Trigonal P2MnFeO6 from first principles

This crystal was derived from Bi2MnFeO6 (R3; itself made from BiFeO3 by substitution) by replacing Bi by Sb, then replacing Sb by P.

The geometry is from PBEsol (VASP, 520 eV cutoff) under symmetry constraints. Single-point runs followed with r2SCAN (VASP). Values from the machine-learned potential PET-OMat-S follow a separate relaxation.

Computing times, on virtual CPUs of a shared server
Method | k-points | One run
PBEsol (VASP) | 7×7×7 | 2.6 min on 4 CPUs
r2SCAN (VASP) | 7×7×7 | 4.2 min on 8 CPUs
PET-OMat-S | n/a | under 1 s on 1 CPU
One run is the wall time to compute the 10-atom cell from scratch, at fixed geometry with those k-points, plus any analysis of its bands, orbitals and charges, which differs between methods.

An atom moved by 0.9 Å as the cell relaxed, so its bonds may not be those that it was built with. A machine-learned potential finds that this structure, once disturbed, distorts and gains at least 269 meV per atom. The last PBEsol run on this cell left a force of 0.37 eV/Å and a stress of 1.1 GPa, so it isn't at rest in the electronic state that this run found. The formation energy's elemental references include antiferromagnetic fcc Mn and orthorhombic P. Bulk P2MnFeO6 was computed with one antiparallel order, which can lower its symmetry. At its relaxed geometry under PBEsol, the parallel order ends about 250 meV per magnetic atom higher, and no other order was tried.

The crystal is trigonal, R3m (No. 160, hexagonal axes), with a = 5.531 Å, c = 15.811 Å. Its sites are O 9b (0.3751, 0.1876, 0.2335), 9b (0.0311, 0.5156, 0.0643); Mn 3a (0, 0, 0.7939); Fe 3a (0, 0, 0.2684); P 3a (0, 0, 0.4338), 3a (0, 0, 0.9566).

At 0 K, PET-OMat-S finds it unstable, with imaginary vibration at the zone centre (down to 77i cm⁻¹).

Band gap (eV): PBEsol gives 0.14, r2SCAN gives 0.00
Formation energy (eV/atom): PBEsol gives −1.453
Spin moment per atom (μB): PBEsol gives 0.10, r2SCAN gives 0.00
Volume per atom (Å³): PBEsol gives 13.96, PET-OMat-S gives 16.85

The PBEsol gap is so narrow that the bands may be crossed or inverted. Local-orbital PBE in the program CP2K has no result, as it didn't converge within the allowed steps.